Sc3AlO6 (P-3m1)

This crystal was derived from Sc3InO6 (P-3m1; itself made from InGaO3 by substitution) by replacing In by Al.

How was it computed?
Structure relaxed by HSE06 in our DFT code. Also run on that structure: G0W0@HSE06 (VASP).

Computing times, on virtual CPUs of a shared AMD EPYC server
Method | k-points | One run
HSE06 (our DFT code) | 8×8×2 | 39 s on 2 CPUs
HSE06 (VASP) | 6×6×2 | not given
r2SCAN (our DFT code) | 8×8×2 | 15 s on 1 CPU
SCAN (VASP) | 8×8×2 | not given
mTASK (VASP) | 8×8×2 | not given
revM11 (VASP) | 5×5×1 | not given
G0W0@HSE06 (VASP) | 5×5×1 | not given
evGW@r2SCAN (VASP) | 4×4×1 | not given
G0W0+BSE (VASP) | 9×9×2 | not given
One run is the wall time to compute the 10-atom cell from scratch, at fixed geometry with those k-points, plus any analysis of its bands, orbitals and charges, which differs between methods. Semilocal runs correct the energies, forces and stresses of HSE06 (VASP) for a coarse k-mesh, and a single run's time leaves them out. The time of a method with +BSE in its name includes its semilocal bands and screening, but not the run whose gap it borrows.

A machine-learned potential finds that this structure, once disturbed, distorts and gains at least 68 meV per atom. The G0W0@HSE06 k-mesh misses a band edge, which was reached by a step of 0.39 eV along the r2SCAN bands.

Where are the atoms?
The crystal is trigonal (P-3m1). Its primitive cell in POSCAR format:
Sc3AlO6
1.0
3.3248 0 0
-1.6624 2.8793 0
0 0 12.1661
O Sc Al
6 3 1
Direct
0.3333 0.6667 0.4294
0.6667 0.3333 0.9188
0.6667 0.3333 0.5706
0.3333 0.6667 0.0812
0 0 0.2543
0 0 0.7457
0.6667 0.3333 0.7454
0.3333 0.6667 0.2546
0 0 0
0 0 0.5

What does the calculation predict?
Band gap (eV): HSE06 gives 4.65, G0W0@HSE06 gives 5.64
Formation energy (eV/atom): HSE06 gives −3.304
Volume per atom (Å³): HSE06 gives 11.65

In HSE06 the gap is indirect; the valence edge is mainly O p; the conduction edge is mainly Sc d. evGW@r2SCAN tends to overestimate gaps. The self-consistent evGW@r2SCAN in the program VASP gives a band gap of 5.86 eV. revM11 typically makes a semiconductor's gap 4.3 eV too wide. The hybrid revM11 in the program VASP disagrees on the band gap, giving 10.34 eV. Local-orbital LDA in the program CP2K disagrees on the band gap, giving 2.79 eV. Excitons were added by the Bethe-Salpeter equation (G0W0+BSE, in VASP), on r2SCAN bands moved rigidly to the gap of G0W0@HSE06. The equation's k-mesh and limited bands can put its refractive index 5% off, or 10% near the absorption edge. Too narrow a borrowed gap puts the excitons too low by as much, and an index too high. In G0W0+BSE, the mean refractive index at 589 nm is 1.95.

What is known of its stability?
At 0 K, PBEsol in our DFT code finds no imaginary vibration at the zone centre, though the machine-learned potential SevenNet-l3i5 finds it unstable, with imaginary vibration at the zone centre (down to 95i cm⁻¹).